Monoclinic FeCoTe3O8 from first principles

The starting structure is that of NiZnTe3O8 (C2), with Ni replaced by Fe, and Zn replaced by Co.

VASP relaxed the atoms and the lattice in PBE+U, with PBE PAW potentials (O, Fe_pv, Co, Te), a 520 eV cutoff, Gaussian smearing of 0.05 eV, U = 5.3 eV on Fe d, U = 3.32 eV on Co d and 5×5×2 k-points along the computed cell's own vectors. r2SCAN was run once at that geometry, with no U, from the same starting spins. The spins are collinear and spin–orbit coupling is left out, so no moment has an orbital part. An atom's moment is the part within a sphere round it, so the atoms' moments needn't add up to the cell's. In a test, such moments on V to Ni lay typically 0.2 to 0.4 μB from measured ordered moments. In a test, a search of spin orders like the one below ended with antiparallel spins for three in four known antiferromagnets, and with parallel ones for seven in eight ferromagnets.

Computing times, on virtual CPUs of a shared Intel Xeon server
Method | k-points | Work | Runs | Total CPU time
PBE+U (VASP) | 5×5×2 | 1 cell of 26 atoms, relaxed | 6 | 47 h
r2SCAN (VASP) | 5×5×2 | 1 cell of 26 atoms, fixed geometry | 1 | 12 h
A total includes any relaxation, mostly from another method's geometry, and further runs for band edges, spin states, other properties or references, whose cells and meshes can differ.

The PBE+U formation energy is against the pure elements, each relaxed by the same method but with no U on Fe or Co. It includes the fitted corrections of Wang et al. (2021) that the Materials Project uses: −0.687 eV for each O, −2.256 eV for each Fe and −1.638 eV for each Co. In a test on known compounds, such values lay typically 0.05 eV per atom from measured enthalpies, and over 0.18 in one case of ten. It doesn't show whether the crystal is stable against other compounds.

Property | Method and value
Net spin moment of the 26-atom cell | PBE+U gives 0.00 μB, r2SCAN gives 0.00 μB
Formation energy | PBE+U gives −1.527 eV/atom
Volume | PBE+U gives 15.48 Å³ per atom

In PBE+U the state given has antiparallel spins that cancel, and a gap at the computed k-points. Its spins started with sizes of 5 μB on Fe and 4 μB on Co. The crystal was first relaxed from a start with parallel spins, and two other patterns of signs were then tried at that geometry. The lower lay 11 meV per atom of Co or Fe below the first state, so it was relaxed in its turn and is the one given. The first had parallel spins, with a net moment of 14.00 μB for this cell. An order that wasn't tried may lie lower. The relaxation kept the symmetry of the atoms and their starting spins. Any distortions of under 0.02 Å were then averaged out.

The crystal is monoclinic (C2). Its 26-atom cell in extended XYZ format, in Å:
26
Lattice="6.4324 -2.6741 0.0392 6.4324 2.6741 0.0392 -1.7402 0 11.6856" pbc="T T T"
O 2.626 0.025 2.582
O 8.499 0.025 9.182
O 9.317 -0.077 3.269
O 1.808 -0.077 8.495
O 7.264 0.367 1.284
O 3.86 0.367 10.48
O 4.731 -0.357 4.661
O 6.394 -0.357 7.103
O 7.228 0.7 4.561
O 3.896 0.7 7.203
O 4.745 -0.682 1.317
O 6.38 -0.682 10.447
O 1.712 0.764 5.159
O 9.413 0.764 6.605
O 10.208 -0.737 0.724
O 0.916 -0.737 11.04
Fe 2.768 -1.036 4.669
Fe 8.356 -1.036 7.095
Co 9.205 1.025 1.233
Co 1.92 1.025 10.531
Te 7.625 -0.995 3.611
Te 3.499 -0.995 8.153
Te 4.292 0.997 2.269
Te 6.833 0.997 9.495
Te 5.562 0.834 5.882
Te 6.432 -0.812 0.039

Spin moments in μB, in the same order of atoms:
PBE+U: −0.01 0.01 −0.02 0.02 −0.03 0.03 0.02 −0.02 0.01 −0.01 −0.02 0.02 0.00 0.00 0.00 0.00 3.74 −3.74 −2.73 2.73 0.00 0.00 0.00 0.00 0.00 0.00
r2SCAN: 0.00 0.00 −0.01 0.01 −0.04 0.04 0.04 −0.04 0.03 −0.03 −0.03 0.03 −0.01 0.01 0.00 0.00 3.63 −3.63 −2.68 2.68 0.00 0.00 0.00 0.00 0.00 0.00